Crystal record: Au10SnBi (C2)

The starting structure is that of Au5Sn (R32), with 1/2 of the Sn replaced by Bi in one ordered arrangement.

VASP relaxed the cell in PBE, with PBE PAW potentials (Sn_d, Au, Bi_d), a 450 eV cutoff, Gaussian smearing of 0.1 eV. A copy was also relaxed with the machine-learned potential MACE-MPA-0.

Computing times, on virtual CPUs of a shared server
Method | k-points | One run
PBE (VASP) | 7×7×4 | 2.6 min on 6 CPUs
MACE-MPA-0 | n/a | under 1 s on 1 CPU
One run is the wall time to compute the 12-atom cell from scratch, at fixed geometry with those k-points, plus any analysis of its bands, orbitals and charges, which differs between methods.

The density of states is a broadened average over interpolated bands, and can be 20% or more from the value at the Fermi level itself. The k-mesh alone can make changes of about 3% in the density of states, so its trend here is hardly resolved.

The crystal is monoclinic (C2). Its primitive cell in fractional coordinates:
a, b, c = 5.717, 5.717, 9.224 Å; α, β, γ = 105.95°, 105.95°, 54.21°
Sn 0.5016 0.4984 0.5
Au 0.0086 0.0023 0.3402
Au 0.8866 0.6045 0.0906
Au 0.4302 0.0745 0.2609
Au 0.9246 0.5722 0.4108
Au 0.4868 0.4895 0.1718
Au 0.5105 0.5132 0.8282
Au 0.4278 0.0754 0.5892
Au 0.9255 0.5698 0.7391
Au 0.3955 0.1134 0.9094
Au 0.9977 0.9914 0.6598
Bi 0.0046 0.9954 0

At 0 K, MACE-MPA-0 finds no imaginary vibration in a supercell of 48 atoms.

Formation energy (eV/atom): PBE gives −0.004, MACE-MPA-0 gives 0.001
Volume per atom (Å³): PBE gives 19.39, MACE-MPA-0 gives 19.54
Bulk modulus (GPa): MACE-MPA-0 gives 103
Density of states within 0.4 eV of E_F (states/eV per atom): PBE gives 0.31

It has no band gap in PBE, and the states at the Fermi level are mainly Au d and Au s.